Computed properties of Ga2SSeTe (Pm)

This crystal was built from Sb2SSeTe (Pm; itself made from Sb2Te3 by substitution) by replacing Sb by Bi, then replacing Bi by Ga.

Method
We optimised the atoms and lattice with plane-wave r2SCAN+D3(BJ) in VASP, keeping the symmetry. We then ran the hybrid HSE06+D3(BJ) (VASP) on the result. For comparison we relaxed it with rev-vdW-DF2 (VASP).

Computing times, on virtual CPUs of a shared Intel Xeon server
Method | k-points | One run
r2SCAN+D3(BJ) (VASP) | 4×7×3 | not given
r2SCAN+D3(BJ) (GPAW) | 4×7×3 | 4.2 min on 2 CPUs
rev-vdW-DF2 (VASP) | 4×7×3 | not given
MVS (VASP) | 4×7×3 | not given
N12-SX (VASP) | 2×4×2 | not given
HSE06+D3(BJ) (VASP) | 3×4×2 | not given
One run is the wall time to compute the 10-atom cell from scratch, at fixed geometry with those k-points, plus any analysis of its bands, orbitals and charges, which differs between methods. Semilocal runs correct the energies, forces and stresses of HSE06+D3(BJ) (VASP) for a coarse k-mesh, and a single run's time leaves them out.

An atom moved by 1.0 Å as the cell relaxed, so its bonds may not be those that it was built with. The cell's proportions changed by 29% as it relaxed. Spin-orbit coupling is left out of the properties listed below, though the crystal holds Te. The formation energy's elemental references include the S8 molecule. The HSE06+D3(BJ) k-mesh is coarse, which can put its gap about 0.05 eV off.

Structure
The crystal is monoclinic (Pm). Its primitive cell in POSCAR format:
Ga2SSeTe
1.0
6.5389 0 -0.7391
0 3.8825 0
-3.1564 0 10.0276
S Se Ga Te
2 2 4 2
Direct
0.114 0 0.9718
0.15 0.5 0.2995
0.7805 0.5 0.6899
0.6123 0.5 0.9739
0.7098 0 0.8201
0.2399 0 0.2021
0.1879 0.5 0.8121
0.7663 0.5 0.2171
0.6734 0 0.3509
0.2658 0 0.6627

Properties
Property | Method and value
Band gap (eV) | r2SCAN+D3(BJ) gives 0.68, HSE06+D3(BJ) gives 1.10, rev-vdW-DF2 gives 0.30
Formation energy (eV/atom) | r2SCAN+D3(BJ) gives −0.552, rev-vdW-DF2 gives −0.454
Volume per atom (Å³) | r2SCAN+D3(BJ) gives 24.55, rev-vdW-DF2 gives 24.84

In r2SCAN+D3(BJ) the gap is nearly direct; the valence edge is mainly Te p.

Stability
At 0 K, the machine-learned potential PET-OMat-S+D3(BJ) finds no imaginary vibration in a supercell of 80 atoms.